Relaxed structures: SrCa2AgN

In SrCa2AgN, every Ag atom was replaced by Li, Cu or Au. Each began in the structure of SrCa2AgN, and the atoms and the lattice relaxed within its symmetry.

SrCa2AgN (P4/mmm), relaxed in PBEsol (our DFT code):
{"group": "P4/mmm", "cell": {"a": 4.797, "c": 5.227}, "sites": [["Ag", "1c", 0.5, 0.5, 0], ["Ca", "2e", 0, 0.5, 0.5], ["N", "1b", 0, 0, 0.5], ["Sr", "1a", 0, 0, 0]]}

SrCa2AgN (P4/mmm), relaxed in LAK (VASP):
{"group": "P4/mmm", "cell": {"a": 4.902, "c": 5.361}, "sites": [["Ag", "1c", 0.5, 0.5, 0], ["Ca", "2e", 0, 0.5, 0.5], ["N", "1b", 0, 0, 0.5], ["Sr", "1a", 0, 0, 0]]}

SrCa2LiN (P4/mmm), relaxed in PBEsol (our DFT code):
{"group": "P4/mmm", "cell": {"a": 4.922, "c": 5.346}, "sites": [["Ca", "2e", 0, 0.5, 0.5], ["Li", "1c", 0.5, 0.5, 0], ["N", "1b", 0, 0, 0.5], ["Sr", "1a", 0, 0, 0]]}

SrCa2LiN (P4/mmm), relaxed in LAK (VASP):
{"group": "P4/mmm", "cell": {"a": 4.996, "c": 5.438}, "sites": [["Ca", "2e", 0, 0.5, 0.5], ["Li", "1c", 0.5, 0.5, 0], ["N", "1b", 0, 0, 0.5], ["Sr", "1a", 0, 0, 0]]}

SrCa2CuN (P4/mmm), unstable to distortion according to a learned potential, relaxed in PBEsol (our DFT code):
{"group": "P4/mmm", "cell": {"a": 4.757, "c": 5.197}, "sites": [["Ca", "2e", 0, 0.5, 0.5], ["Cu", "1c", 0.5, 0.5, 0], ["N", "1b", 0, 0, 0.5], ["Sr", "1a", 0, 0, 0]]}

SrCa2CuN (P4/mmm), unstable to distortion according to a learned potential, relaxed in LAK (VASP):
{"group": "P4/mmm", "cell": {"a": 4.854, "c": 5.315}, "sites": [["Ca", "2e", 0, 0.5, 0.5], ["Cu", "1c", 0.5, 0.5, 0], ["N", "1b", 0, 0, 0.5], ["Sr", "1a", 0, 0, 0]]}

SrCa2AuN (P4/mmm), unstable to distortion according to a learned potential, relaxed in PBEsol (our DFT code):
{"group": "P4/mmm", "cell": {"a": 4.748, "c": 5.168}, "sites": [["Au", "1c", 0.5, 0.5, 0], ["Ca", "2e", 0, 0.5, 0.5], ["N", "1b", 0, 0, 0.5], ["Sr", "1a", 0, 0, 0]]}

SrCa2AuN (P4/mmm), unstable to distortion according to a learned potential, relaxed in LAK (VASP):
{"group": "P4/mmm", "cell": {"a": 4.837, "c": 5.294}, "sites": [["Au", "1c", 0.5, 0.5, 0], ["Ca", "2e", 0, 0.5, 0.5], ["N", "1b", 0, 0, 0.5], ["Sr", "1a", 0, 0, 0]]}

SrCa2LiN (P4/mmm), held on the lattice of SrCa2AgN, relaxed in r2SCAN (our DFT code):
{"group": "P4/mmm", "cell": {"a": 4.839, "c": 5.294}, "sites": [["Ca", "2e", 0, 0.5, 0.5], ["Li", "1c", 0.5, 0.5, 0], ["N", "1b", 0, 0, 0.5], ["Sr", "1a", 0, 0, 0]]}

SrCa2LiN (P4/mmm), held on the lattice of SrCa2AgN, relaxed in PBEsol (our DFT code):
{"group": "P4/mmm", "cell": {"a": 4.797, "c": 5.227}, "sites": [["Ca", "2e", 0, 0.5, 0.5], ["Li", "1c", 0.5, 0.5, 0], ["N", "1b", 0, 0, 0.5], ["Sr", "1a", 0, 0, 0]]}

SrCa2LiN (P4/mmm), held on the lattice of SrCa2AgN, relaxed in LAK (VASP):
{"group": "P4/mmm", "cell": {"a": 4.901, "c": 5.362}, "sites": [["Ca", "2e", 0, 0.5, 0.5], ["Li", "1c", 0.5, 0.5, 0], ["N", "1b", 0, 0, 0.5], ["Sr", "1a", 0, 0, 0]]}
